V4WRu (Cmmm)

The starting structure is a calculated one from the Alexandria database (agm005886993).

Our DFT code relaxed the cell in r2SCAN, with our DFT code's soft PAW datasets, plane waves to 500 eV, Gaussian smearing of 0.1 eV. A copy was also relaxed with the hybrid HSE06 (our DFT code), PBEsol (our DFT code) and the machine-learned potential PET-MAD-S 1.6.

Computing times, on virtual CPUs of a shared Intel Xeon server
Method | k-points | One run
r2SCAN (our DFT code) | 10×10×9 | 2.8 min on 1 CPU
PBEsol (our DFT code) | 10×10×9 | 1.8 min on 1 CPU
MS-PBEl (VASP) | 10×10×9 | not given
r2SCAN+D3(BJ) (our DFT code) | 10×10×9 | 2.5 min on 1 CPU
HSE06 (our DFT code) | 8×8×7 | 2.4 min on 6 CPUs
HSEsol (our DFT code) | 8×8×7 | 2.5 min on 4 CPUs
PET-MAD-S 1.6 | n/a | under 1 s on 1 CPU
One run is the wall time to compute the 6-atom cell from scratch, at fixed geometry with those k-points, plus any analysis of its bands, orbitals and charges, which differs between methods.

HSE06 tends to make a metal's bands too wide and its moments too large, so a GGA is often nearer to measurement. The density of states is a broadened average over interpolated bands, and can be 20% or more from the value at the Fermi level itself.

The crystal is orthorhombic, Cmmm (No. 65), with a = 4.245 Å, b = 9.042 Å, c = 4.248 Å. Its sites are V 4i (0, 0.332, 0), 4j (0, 0.167, 1/2); Ru 2c (0, 1/2, 1/2); W 2a (0, 0, 0).

Property | r2SCAN | HSE06 | PBEsol | PET-MAD-S 1.6
Formation energy (eV/atom) | −0.256 | −0.311 | −0.228 | −0.229
Volume per atom (Å³) | 13.59 | 13.39 | 13.34 | 13.76
Bulk modulus (GPa) | n/a | 258 | 248 | 180
Density of states at E_F (states/eV per atom) | 0.48 | 0.38 | 0.50 | n/a
Shear modulus (GPa) | n/a | 116 | 115 | 70
Debye temperature from elasticity (K) | n/a | 475 | 472 | 371
Highest phonon at Γ (cm⁻¹) | 341 | 356 | 335 | 339

It has no band gap in r2SCAN, and the states at the Fermi level are mainly V d. It has none in HSE06 or HSEsol either.

At 0 K, r2SCAN finds no imaginary vibration at the zone centre.